Crystal record: VMoSSeTe2 (P3m1)

This crystal was derived from Mo2SSeTe2 (P3m1; itself made from MoSe2 by substitution) by making a 1 + 1 superlattice of Mo and V (0001) planes.

PBE+D3(BJ): plane-wave DFT (our DFT code), gave the structure
r2SCAN+rVV10: meta-GGA DFT (VASP), at the PBE+D3(BJ) geometry

Computing times, on virtual CPUs of a shared Intel Xeon (Granite Rapids) server
Method | k-points | One run
PBE+D3(BJ) (our DFT code) | 12×12×3 | 97 s on 4 CPUs
r2SCAN+rVV10 (VASP) | 12×12×3 | not given
HSE06 (our DFT code) | 7×7×2 | 3 min on 4 CPUs
One run is the wall time to compute the 6-atom cell from scratch, at fixed geometry with those k-points, plus any analysis of its bands, orbitals and charges, which differs between methods.

The density of states is a broadened average over interpolated bands, and can be 20% or more from the value at the Fermi level itself. The formation energy's elemental references include the S8 molecule. Bulk VMoSSeTe2 (1 + 1 superlattice) was computed with parallel spins. At its relaxed geometry under PBE+D3(BJ), the lower of two antiparallel starts ends within 15 meV per magnetic atom, so the true order is left open.

Method | Formation energy (eV/atom) | Spin moment per atom (μB) | Volume per atom (Å³) | Density of states within 0.4 eV of E_F (states/eV per atom)
PBE+D3(BJ) | −0.537 | 0.14 | 20.84 | 0.34
r2SCAN+rVV10 | n/a | 0.16 | n/a | 0.19

It has no band gap in PBE+D3(BJ), and the states at the Fermi level are mainly V d.

data_VMoSSeTe2
_symmetry_space_group_name_H-M 'P3m1'
_symmetry_Int_Tables_number 156
_cell_length_a 3.363
_cell_length_b 3.363
_cell_length_c 12.767
_cell_angle_alpha 90
_cell_angle_beta 90
_cell_angle_gamma 120
loop_
_atom_site_label
_atom_site_fract_x
_atom_site_fract_y
_atom_site_fract_z
S1 0.3333 0.6667 0.8762
Se1 0.6667 0.3333 0.3764
V1 0.3333 0.6667 0.2582
Mo1 0.6667 0.3333 0.7627
Te1 0.6667 0.3333 0.1131
Te2 0.3333 0.6667 0.6134